Relaxed structures: Ni2Se3S

One point defect at a time was put into a sheet of Ni2Se3S: S vacancy; Se-on-Ni antisite (next to 2 S and 4 Se); Ni-on-Se antisite (site 3 of 3). The perfect cell has 36 atoms. Its lattice was held, and the atoms relaxed.

A sheet of Ni2Se3S, relaxed in r2SCAN:
36
Lattice="10.3373 0 0 0 11.9258 0 0 0 15.6368" pbc="T T F"
Se 1.723 3.951 6.422
Se 5.169 3.951 6.422
Se 8.614 3.951 6.422
Se 0 7.01 6.536
Se 3.446 7.01 6.536
Se 6.892 7.01 6.536
Se 0 0.923 6.591
Se 3.446 0.923 6.591
Se 6.892 0.923 6.591
S 1.723 9.937 6.784
S 5.169 9.937 6.784
S 8.614 9.937 6.784
Ni 0 3.001 7.739
Ni 3.446 3.001 7.739
Ni 6.892 3.001 7.739
Ni 1.723 5.925 7.747
Ni 5.169 5.925 7.747
Ni 8.614 5.925 7.747
Ni 0 8.96 7.89
Ni 3.446 8.96 7.89
Ni 6.892 8.96 7.89
Ni 1.723 11.884 7.898
Ni 5.169 11.884 7.898
Ni 8.614 11.884 7.898
S 0 4.949 8.853
S 3.446 4.949 8.853
S 6.892 4.949 8.853
Se 1.723 2.037 9.045
Se 5.169 2.037 9.045
Se 8.614 2.037 9.045
Se 1.723 7.875 9.101
Se 5.169 7.875 9.101
Se 8.614 7.875 9.101
Se 0 10.934 9.215
Se 3.446 10.934 9.215
Se 6.892 10.934 9.215

A sheet of Ni2Se3S, relaxed in PBEsol:
36
Lattice="10.2842 0 0 0 11.8887 0 0 0 15.6368" pbc="T T F"
Se 1.714 3.94 6.44
Se 5.142 3.94 6.44
Se 8.57 3.94 6.44
Se 0 0.925 6.614
Se 3.428 0.925 6.614
Se 6.856 0.925 6.614
Se 0 6.992 6.56
Se 3.428 6.992 6.56
Se 6.856 6.992 6.56
S 1.714 9.906 6.815
S 5.142 9.906 6.815
S 8.57 9.906 6.815
Ni 0 2.993 7.739
Ni 3.428 2.993 7.739
Ni 6.856 2.993 7.739
Ni 1.714 5.905 7.745
Ni 5.142 5.905 7.745
Ni 8.57 5.905 7.745
Ni 0 8.934 7.892
Ni 3.428 8.934 7.892
Ni 6.856 8.934 7.892
Ni 1.714 11.846 7.898
Ni 5.142 11.846 7.898
Ni 8.57 11.846 7.898
S 0 4.933 8.822
S 3.428 4.933 8.822
S 6.856 4.933 8.822
Se 1.714 2.025 9.023
Se 5.142 2.025 9.023
Se 8.57 2.025 9.023
Se 1.714 7.847 9.077
Se 5.142 7.847 9.077
Se 8.57 7.847 9.077
Se 0 10.899 9.197
Se 3.428 10.899 9.197
Se 6.856 10.899 9.197

A neutral S vacancy in a sheet of Ni2Se3S, 36-atom cell, relaxed in r2SCAN:
35
Lattice="10.3373 0 0 0 11.9258 0 0 0 15.6368" pbc="T T F"
Se 1.723 3.954 6.401
Se 5.157 3.954 6.42
Se 8.626 3.954 6.42
Se 6.892 7.008 6.5
Se 0.032 0.88 6.592
Se 3.414 0.88 6.592
Se 6.892 0.906 6.558
Se 0.009 7.063 6.556
Se 3.437 7.063 6.556
S 5.144 9.925 6.785
S 8.639 9.925 6.785
Ni 0.01 3 7.735
Ni 3.436 3 7.735
Ni 6.892 2.989 7.716
Ni 1.723 5.94 7.743
Ni 5.178 5.934 7.746
Ni 8.605 5.934 7.746
Ni 3.531 8.941 7.942
Ni 10.252 8.941 7.942
Ni 6.892 8.95 7.873
Ni 5.165 11.878 7.887
Ni 8.618 11.878 7.887
Ni 1.723 0.024 7.952
S 6.892 4.935 8.829
S 0.003 4.955 8.847
S 3.443 4.955 8.847
Se 5.171 2.033 9.031
Se 8.612 2.033 9.031
Se 1.723 7.942 9.046
Se 1.723 2.109 9.08
Se 5.296 7.819 9.173
Se 8.487 7.819 9.173
Se 0.037 10.918 9.182
Se 3.408 10.918 9.182
Se 6.892 10.932 9.194

A neutral S vacancy in a sheet of Ni2Se3S, 36-atom cell, relaxed in PBEsol:
35
Lattice="10.2842 0 0 0 11.8887 0 0 0 15.6368" pbc="T T F"
Se 1.714 3.943 6.42
Se 5.13 3.943 6.439
Se 8.582 3.943 6.439
Se 6.856 6.989 6.511
Se 0.032 0.882 6.62
Se 3.396 0.882 6.62
Se 6.856 0.903 6.58
Se 0.008 7.044 6.59
Se 3.42 7.044 6.59
S 5.112 9.898 6.813
S 8.601 9.898 6.813
Ni 0.01 2.989 7.735
Ni 3.418 2.989 7.735
Ni 6.856 2.98 7.713
Ni 1.714 5.912 7.746
Ni 5.153 5.916 7.743
Ni 8.559 5.916 7.743
Ni 3.508 8.918 7.95
Ni 6.856 8.93 7.855
Ni 10.204 8.918 7.95
Ni 5.14 11.843 7.892
Ni 8.572 11.843 7.892
Ni 1.714 0.014 7.955
S 0.002 4.938 8.818
S 3.426 4.938 8.818
S 6.856 4.921 8.797
Se 5.147 2.025 9.009
Se 8.566 2.025 9.009
Se 1.714 7.915 9.027
Se 1.714 2.104 9.056
Se 5.29 7.787 9.146
Se 8.422 7.787 9.146
Se 0.04 10.881 9.171
Se 3.388 10.881 9.171
Se 6.856 10.895 9.169

A neutral Se-on-Ni antisite (next to 2 S and 4 Se) in a sheet of Ni2Se3S, 36-atom cell, relaxed in r2SCAN:
36
Lattice="10.3373 0 0 0 11.9258 0 0 0 15.6368" pbc="T T F"
Se 1.725 3.952 6.437
Se 5.169 3.956 6.431
Se 8.612 3.952 6.437
Se 0 6.813 6.373
Se 3.444 7.003 6.542
Se 6.894 7.003 6.542
Se 0 0.927 6.582
Se 3.446 0.936 6.586
Se 6.891 0.936 6.586
S 1.887 10.029 6.629
S 8.45 10.029 6.629
S 5.169 9.932 6.783
Ni 0 3 7.748
Ni 3.449 3.002 7.75
Ni 6.888 3.002 7.75
Ni 1.73 5.907 7.756
Ni 5.169 5.925 7.759
Ni 8.607 5.907 7.756
Se 0 8.946 7.862
Ni 3.466 8.965 7.884
Ni 6.872 8.965 7.884
Ni 1.737 11.903 7.887
Ni 5.169 11.887 7.89
Ni 8.6 11.903 7.887
S 0 4.944 8.874
S 3.444 4.948 8.866
S 6.893 4.948 8.866
Se 1.722 2.03 9.051
Se 5.169 2.027 9.058
Se 8.615 2.03 9.051
Se 5.169 7.886 9.099
Se 1.85 7.804 9.24
Se 8.487 7.804 9.24
Se 3.451 10.941 9.212
Se 6.887 10.941 9.212
Se 0 11.072 9.322

A neutral Se-on-Ni antisite (next to 2 S and 4 Se) in a sheet of Ni2Se3S, 36-atom cell, relaxed in PBEsol:
36
Lattice="10.2842 0 0 0 11.8887 0 0 0 15.6368" pbc="T T F"
Se 0 6.783 6.387
Se 1.711 3.946 6.46
Se 5.142 3.943 6.456
Se 8.573 3.946 6.46
Se 0 0.929 6.607
Se 3.423 0.932 6.609
Se 6.861 0.932 6.609
Se 3.425 6.983 6.566
Se 6.859 6.983 6.566
S 1.883 10.005 6.644
S 8.401 10.005 6.644
S 5.142 9.902 6.808
Ni 0 2.994 7.753
Ni 3.428 2.993 7.752
Ni 6.856 2.993 7.752
Ni 1.718 5.893 7.76
Ni 5.142 5.904 7.763
Ni 8.566 5.893 7.76
Se 0 8.918 7.85
Ni 3.444 8.94 7.88
Ni 6.84 8.94 7.88
Ni 5.142 11.848 7.884
Ni 1.724 11.859 7.889
Ni 8.56 11.859 7.889
S 3.422 4.935 8.839
S 6.862 4.935 8.839
S 0 4.932 8.851
Se 1.71 2.015 9.031
Se 5.142 2.015 9.031
Se 8.575 2.015 9.031
Se 5.142 7.86 9.073
Se 1.851 7.777 9.223
Se 8.434 7.777 9.223
Se 3.433 10.904 9.191
Se 6.851 10.904 9.191
Se 0 11.042 9.31

A neutral Ni-on-Se antisite (site 3 of 3) in a sheet of Ni2Se3S, 36-atom cell, relaxed in r2SCAN:
36
Lattice="10.3373 0 0 0 11.9258 0 0 0 15.6368" pbc="T T F"
Se 1.723 3.633 6.343
Se 3.467 6.961 6.504
Se 10.316 6.961 6.504
Se 5.175 3.951 6.552
Se 8.608 3.951 6.552
Se 6.892 7 6.645
Se 3.461 0.89 6.668
Se 10.322 0.89 6.668
Se 6.892 1.03 6.706
S 1.723 9.902 6.738
S 5.368 10.087 6.706
S 8.415 10.087 6.706
Ni 1.723 5.634 7.588
Ni 1.723 7.941 7.582
Ni 3.688 9.121 7.738
Ni 10.095 9.121 7.738
Ni 0.004 2.948 7.824
Ni 3.442 2.948 7.824
Ni 6.892 3.056 7.901
Ni 5.15 5.937 7.852
Ni 8.633 5.937 7.852
Ni 6.892 9.002 7.946
Ni 1.723 11.826 7.96
Ni 5.211 11.909 7.982
Ni 8.573 11.909 7.982
S 0.064 4.933 8.882
S 3.382 4.933 8.882
S 6.892 5.015 9.023
Se 1.723 1.978 9.149
Se 5.118 7.934 9.141
Se 8.665 7.934 9.141
Se 5.165 2.05 9.184
Se 8.618 2.05 9.184
Se 3.479 10.882 9.241
Se 10.304 10.882 9.241
Se 6.892 10.931 9.333

A neutral Ni-on-Se antisite (site 3 of 3) in a sheet of Ni2Se3S, 36-atom cell, relaxed in PBEsol:
36
Lattice="10.2842 0 0 0 11.8887 0 0 0 15.6368" pbc="T T F"
Se 1.714 3.582 6.365
Se 5.151 3.937 6.594
Se 8.561 3.937 6.594
Se 3.462 6.926 6.556
Se 10.251 6.926 6.556
Se 0 0.898 6.688
Se 3.428 0.898 6.688
Se 6.856 1.052 6.702
Se 6.856 6.96 6.682
S 5.373 10.079 6.677
S 8.339 10.079 6.677
S 1.714 9.886 6.789
Ni 1.714 7.921 7.55
Ni 1.714 5.586 7.579
Ni 3.699 9.12 7.693
Ni 10.013 9.12 7.693
Ni 0.005 2.933 7.841
Ni 3.423 2.933 7.841
Ni 6.856 3.05 7.925
Ni 5.131 5.908 7.883
Ni 8.581 5.908 7.883
Ni 6.856 8.98 7.923
Ni 1.714 11.794 7.973
Ni 5.197 11.872 7.957
Ni 8.515 11.872 7.957
S 0.06 4.906 8.867
S 3.368 4.906 8.867
S 6.856 4.991 9.036
Se 5.103 7.924 9.105
Se 8.609 7.924 9.105
Se 1.714 1.97 9.155
Se 5.141 2.021 9.169
Se 8.572 2.021 9.169
Se 3.486 10.862 9.209
Se 10.227 10.862 9.209
Se 6.856 10.89 9.304
